Relaxed structures: InGa3O6

Biaxial strain was applied to InGa3O6 in the (010) plane. Positive strain is tensile. Indices refer to the conventional cell of the ordered crystal (Cm). The atoms and the rest of the lattice relaxed, so that the only stress is the imposed one.

InGa3O6 (Cm), +1.5% biaxial strain in the (010) plane, relaxed in PBE (VASP):
{"group": "Cm", "cell": {"a": 12.998, "b": 3.15, "c": 6.1, "beta": 102.88}, "sites": [["Ga", "2a", 0.0872, 0, 0.7936], ["Ga", "2a", 0.3473, 0, 0.6907], ["Ga", "2a", 0.4036, 0.5, 0.2007], ["In", "2a", 0.1553, 0.5, 0.3212], ["O", "2a", 0.0061, 0.5, 0.739], ["O", "2a", 0.1631, 0, 0.0897], ["O", "2a", 0.1777, 0, 0.585], ["O", "2a", 0.3319, 0.5, 0.4448], ["O", "2a", 0.3446, 0.5, 0.8877], ["O", "2a", 0.4832, 0, 0.2475]]}

InGa3O6 (Cm), +3% biaxial strain in the (010) plane, relaxed in PBE (VASP):
{"group": "Cm", "cell": {"a": 13.19, "b": 3.127, "c": 6.19, "beta": 102.88}, "sites": [["Ga", "2a", 0.088, 0, 0.7944], ["Ga", "2a", 0.3487, 0, 0.6897], ["Ga", "2a", 0.4034, 0.5, 0.2], ["In", "2a", 0.1549, 0.5, 0.3231], ["O", "2a", 0.0066, 0.5, 0.7381], ["O", "2a", 0.1608, 0, 0.09], ["O", "2a", 0.1772, 0, 0.5858], ["O", "2a", 0.3313, 0.5, 0.4435], ["O", "2a", 0.3462, 0.5, 0.8872], ["O", "2a", 0.4829, 0, 0.2481]]}

InGa3O6 (Cm), +4.5% biaxial strain in the (010) plane, relaxed in PBE (VASP):
{"group": "Cm", "cell": {"a": 13.382, "b": 3.107, "c": 6.28, "beta": 102.88}, "sites": [["Ga", "2a", 0.0969, 0, 0.8008], ["Ga", "2a", 0.1492, 0.5, 0.3112], ["Ga", "2a", 0.4113, 0.5, 0.2048], ["In", "2a", 0.3456, 0, 0.6752], ["O", "2a", 0.0177, 0.5, 0.7517], ["O", "2a", 0.1523, 0, 0.1137], ["O", "2a", 0.169, 0, 0.557], ["O", "2a", 0.324, 0.5, 0.4144], ["O", "2a", 0.3412, 0.5, 0.9095], ["O", "2a", 0.4927, 0, 0.2618]]}

InGa3O6 (Cm), +4.5% biaxial strain in the (010) plane, other dimensions held, relaxed in PBE (VASP):
{"group": "Cm", "cell": {"a": 13.382, "b": 3.177, "c": 6.28, "beta": 102.88}, "sites": [["Ga", "2a", 0.0879, 0, 0.7953], ["Ga", "2a", 0.3515, 0, 0.6895], ["Ga", "2a", 0.4044, 0.5, 0.1994], ["In", "2a", 0.1545, 0.5, 0.3253], ["O", "2a", 0.0083, 0.5, 0.7383], ["O", "2a", 0.156, 0, 0.0925], ["O", "2a", 0.1758, 0, 0.585], ["O", "2a", 0.3311, 0.5, 0.442], ["O", "2a", 0.3494, 0.5, 0.885], ["O", "2a", 0.4812, 0, 0.2477]]}
